Crystal record: ZrSn3S5Se3 (R3m)

The starting structure is that of SnS2 (Fd-3m), with 3/8 of the S replaced by Se and 1/4 of the Sn replaced by Zr in one ordered arrangement.

Method
HSE06: hybrid DFT (our DFT code), gave the structure
r2SCAN: meta-GGA DFT (our DFT code), relaxed for itself
PBEsol+SOC: plane-wave DFT (VASP), at the HSE06 geometry

Computing times, on virtual CPUs of a shared AMD EPYC server
Method | k-points | One run
HSE06 (our DFT code) | 4×4×4 | 1.8 min on 4 CPUs
HSE06 (VASP) | 2×2×2 | not given
r2SCAN (our DFT code) | 4×4×4 | 66 s on 1 CPU
PBEsol+SOC (VASP) | 4×4×4 | not given
mBJ (VASP) | 4×4×4 | not given
TASK (VASP) | 4×4×4 | not given
HSE12s (VASP) | 2×2×2 | not given
One run is the wall time to compute the 12-atom cell from scratch, at fixed geometry with those k-points, plus any analysis of its bands, orbitals and charges, which differs between methods. Semilocal runs correct the energies, forces and stresses of HSE06 (VASP) for a coarse k-mesh, and a single run's time leaves them out.

The formation energy's elemental references include the S8 molecule.

Properties
Property | HSE06 | r2SCAN | PBEsol+SOC
Band gap (eV) | 1.07 | 0.56 | 0.15
Formation energy (eV/atom) | −0.666 | −0.730 | n/a
Volume per atom (Å³) | 25.03 | 25.13 | n/a
Harmonic-mean electron mass (m_e) | n/a | 0.421 | n/a
Harmonic-mean hole mass (m_e) | n/a | 0.51 | n/a

In HSE06 the gap is direct; the valence edge is mainly Se p; the conduction edge is mainly Sn s and S p.

Stability
At 0 K, PBEsol in our DFT code finds it unstable, with imaginary vibration at the zone centre (down to 29i cm⁻¹).

Structure
The crystal is trigonal, R3m (No. 160, hexagonal axes), with a = 7.491 Å, c = 18.540 Å. Its sites are S 3a (0, 0, 0.3816), 9b (0.3457, 0.1728, 0.0426), 3a (0, 0, 0.8655); Se 9b (0.1636, 0.3273, 0.2076); Zr 3a (0, 0, 0.6303); Sn 9b (0.5005, 0.0011, 0.1240). Zr has 3 S at 2.55 and 3 Se at 2.76 Å; Sn has 4 S at 2.56 to 2.60 and 2 Se at 2.68 Å.